Relaxed structures: Y2ScGa9

In Y2ScGa9, one Y atom in 4 was replaced by Ti, Tb or Lu. All runs used one cell of 24 atoms, in which the atoms and the lattice relaxed.

Y2ScGa9 (P4/mmm), relaxed in PBEsol:
{"group": "P4/mmm", "cell": {"a": 4.154, "c": 12.497}, "sites": [["Ga", "1c", 0.5, 0.5, 0], ["Ga", "2e", 0, 0.5, 0.5], ["Ga", "2h", 0.5, 0.5, 0.3323], ["Ga", "4i", 0, 0.5, 0.1587], ["Sc", "1a", 0, 0, 0], ["Y", "2g", 0, 0, 0.3289]]}

Y2ScGa9 (P4/mmm), relaxed in HSEsol:
{"group": "P4/mmm", "cell": {"a": 4.149, "c": 12.506}, "sites": [["Ga", "1c", 0.5, 0.5, 0], ["Ga", "2e", 0, 0.5, 0.5], ["Ga", "2h", 0.5, 0.5, 0.3325], ["Ga", "4i", 0, 0.5, 0.1588], ["Sc", "1a", 0, 0, 0], ["Y", "2g", 0, 0, 0.3289]]}

Y2ScGa9 (P4/mmm), relaxed in HSE06:
{"group": "P4/mmm", "cell": {"a": 4.2, "c": 12.653}, "sites": [["Ga", "1c", 0.5, 0.5, 0], ["Ga", "2e", 0, 0.5, 0.5], ["Ga", "2h", 0.5, 0.5, 0.3327], ["Ga", "4i", 0, 0.5, 0.1587], ["Sc", "1a", 0, 0, 0], ["Y", "2g", 0, 0, 0.3289]]}

Ti substituting for Y in Y2ScGa9 (P4/mmm), 1 in 4, relaxed in PBEsol:
{"group": "I4mm", "cell": {"a": 5.816, "c": 24.677}, "sites": [["Ga", "4b", 0, 0.5, 0.0009], ["Ga", "4b", 0, 0.5, 0.1657], ["Ga", "4b", 0, 0.5, 0.3337], ["Ga", "8c", 0.242, 0.242, 0.0827], ["Ga", "8c", 0.2425, 0.2425, 0.2465], ["Ga", "8c", 0.25, 0.25, 0.4207], ["Sc", "2a", 0, 0, 0.0007], ["Sc", "2a", 0, 0, 0.5039], ["Ti", "2a", 0, 0, 0.1644], ["Y", "2a", 0, 0, 0.3348], ["Y", "2a", 0, 0, 0.6643], ["Y", "2a", 0, 0, 0.8317]]}

Ti substituting for Y in Y2ScGa9 (P4/mmm), 1 in 4, relaxed in r2SCAN:
{"group": "I4mm", "cell": {"a": 5.862, "c": 24.857}, "sites": [["Ga", "4b", 0, 0.5, 0.0008], ["Ga", "4b", 0, 0.5, 0.1658], ["Ga", "4b", 0, 0.5, 0.3338], ["Ga", "8c", 0.2412, 0.2412, 0.0827], ["Ga", "8c", 0.2416, 0.2416, 0.2462], ["Ga", "8c", 0.2499, 0.2499, 0.421], ["Sc", "2a", 0, 0, 0.0007], ["Sc", "2a", 0, 0, 0.5043], ["Ti", "2a", 0, 0, 0.1641], ["Y", "2a", 0, 0, 0.335], ["Y", "2a", 0, 0, 0.6641], ["Y", "2a", 0, 0, 0.8315]]}

Tb substituting for Y in Y2ScGa9 (P4/mmm), 1 in 4, spin-polarized, relaxed in PBEsol:
{"group": "I4mm", "cell": {"a": 5.867, "c": 24.961}, "sites": [["Ga", "4b", 0, 0.5, 0.0003], ["Ga", "4b", 0, 0.5, 0.166], ["Ga", "4b", 0, 0.5, 0.3336], ["Ga", "8c", 0.249, 0.249, 0.2496], ["Ga", "8c", 0.2491, 0.2491, 0.0798], ["Ga", "8c", 0.2499, 0.2499, 0.9206], ["Sc", "2a", 0, 0, 0.5001], ["Sc", "2a", 0, 0, 0.9999], ["Tb", "2a", 0, 0, 0.1645], ["Y", "2a", 0, 0, 0.3356], ["Y", "2a", 0, 0, 0.6645], ["Y", "2a", 0, 0, 0.8354]]}

Tb substituting for Y in Y2ScGa9 (P4/mmm), 1 in 4, spin-polarized, relaxed in r2SCAN:
{"group": "I4mm", "cell": {"a": 5.915, "c": 25.201}, "sites": [["Ga", "4b", 0, 0.5, 0.0002], ["Ga", "4b", 0, 0.5, 0.1664], ["Ga", "4b", 0, 0.5, 0.3332], ["Ga", "8c", 0.2491, 0.2491, 0.2497], ["Ga", "8c", 0.2492, 0.2492, 0.0794], ["Ga", "8c", 0.2499, 0.2499, 0.9209], ["Sc", "2a", 0, 0, 0.5001], ["Sc", "2a", 0, 0, 0.9999], ["Tb", "2a", 0, 0, 0.1644], ["Y", "2a", 0, 0, 0.3359], ["Y", "2a", 0, 0, 0.6643], ["Y", "2a", 0, 0, 0.8356]]}

Lu substituting for Y in Y2ScGa9 (P4/mmm), 1 in 4, relaxed in PBEsol:
{"group": "I4mm", "cell": {"a": 5.854, "c": 24.929}, "sites": [["Ga", "4b", 0, 0.5, 0.0002], ["Ga", "4b", 0, 0.5, 0.1659], ["Ga", "4b", 0, 0.5, 0.3337], ["Ga", "8c", 0.248, 0.248, 0.0803], ["Ga", "8c", 0.2482, 0.2482, 0.2491], ["Ga", "8c", 0.25, 0.25, 0.9206], ["Lu", "2a", 0, 0, 0.1645], ["Sc", "2a", 0, 0, 0.0002], ["Sc", "2a", 0, 0, 0.5009], ["Y", "2a", 0, 0, 0.3354], ["Y", "2a", 0, 0, 0.6644], ["Y", "2a", 0, 0, 0.8347]]}

Lu substituting for Y in Y2ScGa9 (P4/mmm), 1 in 4, relaxed in r2SCAN:
{"group": "I4mm", "cell": {"a": 5.901, "c": 25.144}, "sites": [["Ga", "4b", 0, 0.5, 0.0002], ["Ga", "4b", 0, 0.5, 0.1662], ["Ga", "4b", 0, 0.5, 0.3334], ["Ga", "8c", 0.2477, 0.2477, 0.0801], ["Ga", "8c", 0.2478, 0.2478, 0.249], ["Ga", "8c", 0.25, 0.25, 0.9209], ["Lu", "2a", 0, 0, 0.1643], ["Sc", "2a", 0, 0, 0.0002], ["Sc", "2a", 0, 0, 0.5011], ["Y", "2a", 0, 0, 0.3356], ["Y", "2a", 0, 0, 0.6642], ["Y", "2a", 0, 0, 0.8347]]}

Lu substituting for Y in Y2ScGa9 (P4/mmm), 1 in 4, relaxed in HSEsol:
{"group": "I4mm", "cell": {"a": 5.85, "c": 24.958}, "sites": [["Ga", "4b", 0, 0.5, 0.0002], ["Ga", "4b", 0, 0.5, 0.1661], ["Ga", "4b", 0, 0.5, 0.3337], ["Ga", "8c", 0.2483, 0.2483, 0.0802], ["Ga", "8c", 0.2485, 0.2485, 0.2492], ["Ga", "8c", 0.25, 0.25, 0.9206], ["Lu", "2a", 0, 0, 0.1646], ["Sc", "2a", 0, 0, 0.0001], ["Sc", "2a", 0, 0, 0.5008], ["Y", "2a", 0, 0, 0.3354], ["Y", "2a", 0, 0, 0.6644], ["Y", "2a", 0, 0, 0.8348]]}

Lu substituting for Y in Y2ScGa9 (P4/mmm), 1 in 4, relaxed in HSE06:
{"group": "I4mm", "cell": {"a": 5.923, "c": 25.257}, "sites": [["Ga", "4b", 0, 0.5, 0.0001], ["Ga", "4b", 0, 0.5, 0.1662], ["Ga", "4b", 0, 0.5, 0.3337], ["Ga", "8c", 0.2485, 0.2485, 0.0801], ["Ga", "8c", 0.2485, 0.2485, 0.2493], ["Ga", "8c", 0.2499, 0.2499, 0.9206], ["Lu", "2a", 0, 0, 0.1645], ["Sc", "2a", 0, 0, 0.0001], ["Sc", "2a", 0, 0, 0.5007], ["Y", "2a", 0, 0, 0.3354], ["Y", "2a", 0, 0, 0.6644], ["Y", "2a", 0, 0, 0.8348]]}
